Crystal record: InBaH3 (Pm-3m)

InBaH3 was modelled from LiBaH3 (Pm-3m) by replacing Li by In.

How was it computed?
We optimised the atoms and lattice with plane-wave PBEsol in GPAW, keeping the symmetry. For comparison we relaxed it with the machine-learned potential SevenNet-0, r2SCAN (VASP) and LDA (VASP).

Computing times, on virtual CPUs of a shared server
Method | k-points | One run
PBEsol (GPAW) | 9×9×9 | 43 s on 2 CPUs
LDA (VASP) | 9×9×9 | not given
r2SCAN (VASP) | 9×9×9 | not given
SevenNet-0 | n/a | under 1 s on 1 CPU
One run is the wall time to compute the 5-atom cell from scratch, at fixed geometry with those k-points, plus any analysis of its bands, orbitals and charges, which differs between methods.

A machine-learned potential finds that this structure, once disturbed, distorts and gains at least 216 meV per atom. The density of states is a broadened average over interpolated bands, and can be 20% or more from the value at the Fermi level itself. PBEsol: This metal's phonons change too much with the k-mesh or smearing to give.

Where are the atoms?
data_InBaH3
_symmetry_space_group_name_H-M 'Pm-3m'
_symmetry_Int_Tables_number 221
_cell_length_a 4.243
_cell_length_b 4.243
_cell_length_c 4.243
_cell_angle_alpha 90
_cell_angle_beta 90
_cell_angle_gamma 90
loop_
_atom_site_label
_atom_site_fract_x
_atom_site_fract_y
_atom_site_fract_z
H1 0 0.5 0.5
In1 0.5 0.5 0.5
Ba1 0 0 0

What is known of its stability?
At 0 K, PBEsol finds it unstable, with imaginary vibration at the zone centre (down to 340i cm⁻¹).

What does the calculation predict?
Method | Formation energy (eV/atom) | Volume per atom (Å³) | Bulk modulus (GPa) | Density of states at E_F (states/eV per atom)
PBEsol | −0.102 | 15.28 | n/a | 0.40
SevenNet-0 | −0.136 | 16.02 | 32 | n/a
r2SCAN | −0.100 | 15.98 | n/a | 0.35
LDA | n/a | 14.72 | n/a | 0.40

It has no band gap in PBEsol, and the states at the Fermi level are mainly Ba d and In p.